Relaxed structures: YZrN2

One point defect at a time was put into YZrN2: Y vacancy; Zr-on-Y antisite. The perfect cell has 32 atoms. Its lattice was held, and the atoms relaxed.

A neutral Y vacancy in YZrN2 (P4/mmm), 32-atom cell, relaxed in r2SCAN (our DFT code):
{"group": "I4/mmm", "cell": {"a": 9.459, "c": 9.433}, "sites": [["N", "4d", 0, 0.5, 0.25], ["N", "4e", 0, 0, 0.2525], ["N", "8f", 0.25, 0.25, 0.25], ["N", "8i", 0, 0.2581, 0], ["N", "8j", 0, 0.2487, 0.5], ["Y", "2b", 0, 0, 0.5], ["Y", "4c", 0, 0.5, 0], ["Y", "8h", 0.2474, 0.2474, 0], ["Zr", "16n", 0, 0.2443, 0.2424]]}

A neutral Y vacancy in YZrN2 (P4/mmm), 32-atom cell, relaxed in PBEsol (our DFT code):
{"group": "I4/mmm", "cell": {"a": 9.384, "c": 9.36}, "sites": [["N", "4d", 0, 0.5, 0.25], ["N", "4e", 0, 0, 0.252], ["N", "8f", 0.25, 0.25, 0.25], ["N", "8i", 0, 0.2575, 0], ["N", "8j", 0, 0.2487, 0.5], ["Y", "2b", 0, 0, 0.5], ["Y", "4c", 0, 0.5, 0], ["Y", "8h", 0.2471, 0.2471, 0], ["Zr", "16n", 0, 0.2449, 0.2434]]}

A neutral Y vacancy in YZrN2 (P4/mmm), 32-atom cell, relaxed in LDA (CP2K):
{"group": "I4/mmm", "cell": {"a": 9.31, "c": 9.29}, "sites": [["N", "4d", 0, 0.5, 0.25], ["N", "4e", 0, 0, 0.2525], ["N", "8f", 0.25, 0.25, 0.25], ["N", "8i", 0, 0.2578, 0], ["N", "8j", 0, 0.2488, 0.5], ["Y", "2b", 0, 0, 0.5], ["Y", "4c", 0, 0.5, 0], ["Y", "8h", 0.247, 0.247, 0], ["Zr", "16n", 0, 0.2449, 0.2435]]}

A neutral Zr-on-Y antisite in YZrN2 (P4/mmm), 32-atom cell, relaxed in r2SCAN (our DFT code):
{"group": "I4/mmm", "cell": {"a": 9.459, "c": 9.433}, "sites": [["N", "4d", 0, 0.5, 0.25], ["N", "4e", 0, 0, 0.2446], ["N", "8f", 0.25, 0.25, 0.25], ["N", "8i", 0, 0.2426, 0], ["N", "8j", 0, 0.2506, 0.5], ["Y", "2b", 0, 0, 0.5], ["Y", "4c", 0, 0.5, 0], ["Y", "8h", 0.2499, 0.2499, 0.5], ["Zr", "2a", 0, 0, 0], ["Zr", "16n", 0, 0.2479, 0.249]]}

A neutral Zr-on-Y antisite in YZrN2 (P4/mmm), 32-atom cell, relaxed in PBEsol (our DFT code):
{"group": "I4/mmm", "cell": {"a": 9.384, "c": 9.36}, "sites": [["N", "4d", 0, 0.5, 0.25], ["N", "4e", 0, 0, 0.2445], ["N", "8f", 0.25, 0.25, 0.25], ["N", "8i", 0, 0.2425, 0], ["N", "8j", 0, 0.2506, 0.5], ["Y", "2b", 0, 0, 0.5], ["Y", "4c", 0, 0.5, 0], ["Y", "8h", 0.25, 0.25, 0.5], ["Zr", "2a", 0, 0, 0], ["Zr", "16n", 0, 0.2485, 0.2493]]}

A neutral Zr-on-Y antisite in YZrN2 (P4/mmm), 32-atom cell, relaxed in LDA (CP2K):
{"group": "I4/mmm", "cell": {"a": 9.31, "c": 9.29}, "sites": [["N", "4d", 0, 0.5, 0.25], ["N", "4e", 0, 0, 0.2445], ["N", "8f", 0.25, 0.25, 0.25], ["N", "8i", 0, 0.2425, 0], ["N", "8j", 0, 0.2505, 0.5], ["Y", "2b", 0, 0, 0.5], ["Y", "4c", 0, 0.5, 0], ["Y", "8h", 0.25, 0.25, 0.5], ["Zr", "2a", 0, 0, 0], ["Zr", "16n", 0, 0.2488, 0.2495]]}
